Relaxed structures: TaVPd

Hydrostatic pressure was applied to TaVPd. The atoms and the lattice relaxed at each pressure.

TaVPd (P4mm), relaxed in r2SCAN (VASP):
{"group": "P4mm", "cell": {"a": 3.169, "c": 9.232}, "sites": [["Pd", "1a", 0, 0, 0.414], ["Pd", "1b", 0.5, 0.5, 0.5998], ["Ta", "1b", 0.5, 0.5, 0.251], ["Ta", "1b", 0.5, 0.5, 0.9155], ["V", "1a", 0, 0, 0.0804], ["V", "1a", 0, 0, 0.7393]]}

TaVPd (P4mm), relaxed in PBEsol (VASP):
{"group": "P4mm", "cell": {"a": 3.15, "c": 9.125}, "sites": [["Pd", "1a", 0, 0, 0.4153], ["Pd", "1b", 0.5, 0.5, 0.5984], ["Ta", "1b", 0.5, 0.5, 0.252], ["Ta", "1b", 0.5, 0.5, 0.9151], ["V", "1a", 0, 0, 0.08], ["V", "1a", 0, 0, 0.7393]]}

TaVPd (P4mm), relaxed in SG4 (VASP):
{"group": "P4mm", "cell": {"a": 3.155, "c": 9.124}, "sites": [["Pd", "1a", 0, 0, 0.4157], ["Pd", "1b", 0.5, 0.5, 0.5978], ["Ta", "1b", 0.5, 0.5, 0.2526], ["Ta", "1b", 0.5, 0.5, 0.9149], ["V", "1a", 0, 0, 0.0802], ["V", "1a", 0, 0, 0.7389]]}

TaVPd (P4mm), at 1.5 GPa, relaxed in r2SCAN (VASP):
{"group": "P4mm", "cell": {"a": 3.162, "c": 9.207}, "sites": [["Pd", "1a", 0, 0, 0.4143], ["Pd", "1b", 0.5, 0.5, 0.5995], ["Ta", "1b", 0.5, 0.5, 0.251], ["Ta", "1b", 0.5, 0.5, 0.9154], ["V", "1a", 0, 0, 0.0804], ["V", "1a", 0, 0, 0.7394]]}

TaVPd (P4mm), at 1.5 GPa, relaxed in PBEsol (VASP):
{"group": "P4mm", "cell": {"a": 3.143, "c": 9.102}, "sites": [["Pd", "1a", 0, 0, 0.4156], ["Pd", "1b", 0.5, 0.5, 0.5982], ["Ta", "1b", 0.5, 0.5, 0.252], ["Ta", "1b", 0.5, 0.5, 0.915], ["V", "1a", 0, 0, 0.08], ["V", "1a", 0, 0, 0.7392]]}

TaVPd (P4mm), at 1.5 GPa, relaxed in SG4 (VASP):
{"group": "P4mm", "cell": {"a": 3.148, "c": 9.102}, "sites": [["Pd", "1a", 0, 0, 0.416], ["Pd", "1b", 0.5, 0.5, 0.5976], ["Ta", "1b", 0.5, 0.5, 0.2525], ["Ta", "1b", 0.5, 0.5, 0.9149], ["V", "1a", 0, 0, 0.0801], ["V", "1a", 0, 0, 0.7388]]}

TaVPd (P4mm), at 3 GPa, relaxed in r2SCAN (VASP):
{"group": "P4mm", "cell": {"a": 3.155, "c": 9.182}, "sites": [["Pd", "1a", 0, 0, 0.4147], ["Pd", "1b", 0.5, 0.5, 0.5993], ["Ta", "1b", 0.5, 0.5, 0.2511], ["Ta", "1b", 0.5, 0.5, 0.9154], ["V", "1a", 0, 0, 0.0804], ["V", "1a", 0, 0, 0.7392]]}

TaVPd (P4mm), at 3 GPa, relaxed in PBEsol (VASP):
{"group": "P4mm", "cell": {"a": 3.137, "c": 9.079}, "sites": [["Pd", "1a", 0, 0, 0.4158], ["Pd", "1b", 0.5, 0.5, 0.598], ["Ta", "1b", 0.5, 0.5, 0.252], ["Ta", "1b", 0.5, 0.5, 0.915], ["V", "1a", 0, 0, 0.0799], ["V", "1a", 0, 0, 0.7392]]}

TaVPd (P4mm), at 3 GPa, relaxed in SG4 (VASP):
{"group": "P4mm", "cell": {"a": 3.141, "c": 9.08}, "sites": [["Pd", "1a", 0, 0, 0.4162], ["Pd", "1b", 0.5, 0.5, 0.5975], ["Ta", "1b", 0.5, 0.5, 0.2525], ["Ta", "1b", 0.5, 0.5, 0.9148], ["V", "1a", 0, 0, 0.0801], ["V", "1a", 0, 0, 0.7388]]}

TaVPd (P4mm), at 4.5 GPa, relaxed in r2SCAN (VASP):
{"group": "P4mm", "cell": {"a": 3.148, "c": 9.159}, "sites": [["Pd", "1a", 0, 0, 0.415], ["Pd", "1b", 0.5, 0.5, 0.5991], ["Ta", "1b", 0.5, 0.5, 0.2511], ["Ta", "1b", 0.5, 0.5, 0.9153], ["V", "1a", 0, 0, 0.0804], ["V", "1a", 0, 0, 0.7392]]}

TaVPd (P4mm), at 4.5 GPa, relaxed in PBEsol (VASP):
{"group": "P4mm", "cell": {"a": 3.13, "c": 9.058}, "sites": [["Pd", "1a", 0, 0, 0.4161], ["Pd", "1b", 0.5, 0.5, 0.5979], ["Ta", "1b", 0.5, 0.5, 0.252], ["Ta", "1b", 0.5, 0.5, 0.9149], ["V", "1a", 0, 0, 0.0799], ["V", "1a", 0, 0, 0.7392]]}

TaVPd (P4mm), at 4.5 GPa, relaxed in SG4 (VASP):
{"group": "P4mm", "cell": {"a": 3.134, "c": 9.059}, "sites": [["Pd", "1a", 0, 0, 0.4165], ["Pd", "1b", 0.5, 0.5, 0.5973], ["Ta", "1b", 0.5, 0.5, 0.2525], ["Ta", "1b", 0.5, 0.5, 0.9148], ["V", "1a", 0, 0, 0.0801], ["V", "1a", 0, 0, 0.7387]]}
